Relaxed structures: TaVRu2

Films of TaVRu2 with (110) faces were cut to different thicknesses. Each has the bulk's composition, and bare surfaces. The in-plane lattice was held at the bulk's, and all atoms relaxed.

The (110) surface of TaVRu2 (P4/mmm), 4.1 Å film, relaxed in r2SCAN (VASP):
8
Lattice="4.1628 0 0 0 6.7377 0 0 0 15.0685" pbc="T T F"
Ta 2.081 3.369 6.475
V 2.081 0 6.589
Ru 0 1.627 6.585
Ru 0 5.111 6.585
V 0 0 8.479
Ru 2.081 1.627 8.483
Ru 2.081 5.111 8.483
Ta 0 3.369 8.593

The (110) surface of TaVRu2 (P4/mmm), 6.2 Å film, relaxed in r2SCAN (VASP):
12
Lattice="4.1628 0 0 0 6.7377 0 0 0 17.1369" pbc="T T F"
V 2.081 0 6.454
Ru 0 1.521 6.572
Ta 2.081 3.369 6.611
Ru 0 5.217 6.572
V 0 0 8.568
Ru 2.081 1.435 8.568
Ta 0 3.369 8.568
Ru 2.081 5.302 8.568
Ta 2.081 3.369 10.526
Ru 0 1.521 10.565
Ru 0 5.217 10.565
V 2.081 0 10.683

The (110) surface of TaVRu2 (P4/mmm), 8.3 Å film, relaxed in r2SCAN (VASP):
16
Lattice="4.1628 0 0 0 6.7377 0 0 0 19.2054" pbc="T T F"
V 2.081 0 6.405
Ru 0 1.542 6.571
Ta 2.081 3.369 6.643
Ru 0 5.196 6.571
V 0 0 8.498
Ru 2.081 1.433 8.567
Ta 0 3.369 8.645
Ru 2.081 5.305 8.567
Ru 0 1.433 10.638
Ta 2.081 3.369 10.56
Ru 0 5.305 10.638
V 2.081 0 10.707
Ru 2.081 1.542 12.634
Ta 0 3.369 12.562
Ru 2.081 5.196 12.634
V 0 0 12.801

The (110) surface of TaVRu2 (P4/mmm), 10.3 Å film, relaxed in r2SCAN (VASP):
20
Lattice="4.1628 0 0 0 6.7377 0 0 0 21.2738" pbc="T T F"
V 2.081 0 6.39
Ru 0 1.556 6.576
Ta 2.081 3.369 6.636
Ru 0 5.182 6.576
V 0 0 8.471
Ru 2.081 1.445 8.555
Ru 2.081 5.293 8.555
Ta 0 3.369 8.696
V 2.081 0 10.637
Ru 0 1.425 10.637
Ta 2.081 3.369 10.637
Ru 0 5.313 10.637
Ta 0 3.369 12.578
Ru 2.081 1.445 12.719
Ru 2.081 5.293 12.719
V 0 0 12.803
Ta 2.081 3.369 14.637
Ru 0 1.556 14.698
Ru 0 5.182 14.698
V 2.081 0 14.884

The (110) surface of TaVRu2 (P4/mmm), 10.3 Å film, relaxed in PBEsol (GPAW):
20
Lattice="4.1397 0 0 0 6.6956 0 0 0 21.2738" pbc="T T F"
V 2.07 0 6.42
Ru 0 1.549 6.591
Ta 2.07 3.348 6.641
Ru 0 5.147 6.591
V 0 0 8.478
Ru 2.07 1.445 8.566
Ru 2.07 5.251 8.566
Ta 0 3.348 8.689
V 2.07 0 10.637
Ru 0 1.425 10.637
Ta 2.07 3.348 10.637
Ru 0 5.271 10.637
Ta 0 3.348 12.585
Ru 2.07 1.445 12.708
Ru 2.07 5.251 12.708
V 0 0 12.796
Ta 2.07 3.348 14.633
Ru 0 1.549 14.683
Ru 0 5.147 14.683
V 2.07 0 14.854
